Crystal record: EuV6Ge6 (P6/mmm)

The starting structure is that of NdMn6Ge6 (P6/mmm), with Nd replaced by Eu, and Mn replaced by V.

Method
VASP relaxed the atoms and the lattice in PBE+U, with PBE PAW potentials (V_pv, Ge_d, Eu), a 520 eV cutoff, Gaussian smearing of 0.1 eV, U = 6 eV on Eu f and 5×3×3 k-points along the computed cell's own vectors. The spins are collinear and spin–orbit coupling is left out, so no moment has an orbital part. An atom's moment is the part within a sphere round it, so the atoms' moments needn't add up to the cell's. In a test, a search of spin orders like the one below ended with antiparallel spins for three in four known antiferromagnets, and with parallel ones for seven in eight ferromagnets.

Computing times, on virtual CPUs of a shared Intel Xeon server
Method | k-points | Work | Runs | Total CPU time
PBE+U (VASP) | 5×3×3 | 1 cell of 26 atoms, relaxed | 8 | 20 h
A total includes any relaxation, mostly from another method's geometry, and further runs for band edges, spin states, other properties or references, whose cells and meshes can differ.

The PBE+U formation energy is against the pure elements, each relaxed by the same method, and has no fitted corrections. In a test on known compounds, such values lay typically 0.05 eV per atom from measured enthalpies, and over 0.18 in one case of ten. It doesn't show whether the crystal is stable against other compounds.

Results
Property | Method and value
Net spin moment of the 26-atom cell | PBE+U gives 0.00 μB
Formation energy | PBE+U gives −0.306 eV/atom
Volume | PBE+U gives 15.91 Å³ per atom

In PBE+U the state given has antiparallel spins that cancel, and no gap or one of under 0.1 eV. Its spins started with sizes of 7 μB on Eu. The cell was doubled to hold this order. The crystal was first relaxed from a start with the spin of Eu opposed to those of the 3d metals, and two other patterns of signs were then tried at that geometry. The lower lay 1 meV per atom of Eu below the first state, so it was relaxed in its turn and is the one given. The first had parallel spins, with a net moment of 13.89 μB for this cell. So small a difference leaves the true order open. The relaxation kept the symmetry of the atoms and their starting spins. Any distortions of under 0.02 Å were then averaged out.

Structure
The crystal is hexagonal (P6/mmm). Its 26-atom cell in fractional coordinates:
a, b, c = 5.293, 8.524, 9.167 Å; α, β, γ = 90°, 90°, 90°
V 0.75 0.2531 0.75
V 0.5 0.2531 0
V 0.25 0.2531 0.75
V 0.75 0.7469 0.75
V 0.5 0.7469 0
V 0.25 0.7469 0.75
V 0.25 0.2531 0.25
V 0 0.2531 0.5
V 0.75 0.2531 0.25
V 0.25 0.7469 0.25
V 0 0.7469 0.5
V 0.75 0.7469 0.25
Ge 0.5 0 0.8333
Ge 0 0 0.6667
Ge 0.5 0.5 0.8333
Ge 0 0.5 0.6667
Ge 0 0.3402 0
Ge 0 0.6598 0
Ge 0 0 0.3333
Ge 0.5 0 0.1667
Ge 0 0.5 0.3333
Ge 0.5 0.5 0.1667
Ge 0.5 0.3402 0.5
Ge 0.5 0.6598 0.5
Eu 0 0 0
Eu 0.5 0 0.5

Spin moments in μB, in the same order of atoms:
PBE+U: 0.00 −0.04 0.00 0.00 −0.04 0.00 0.00 0.04 0.00 0.00 0.04 0.00 0.00 0.00 0.00 0.00 0.00 0.00 0.00 0.00 0.00 0.00 0.00 0.00 6.60 −6.60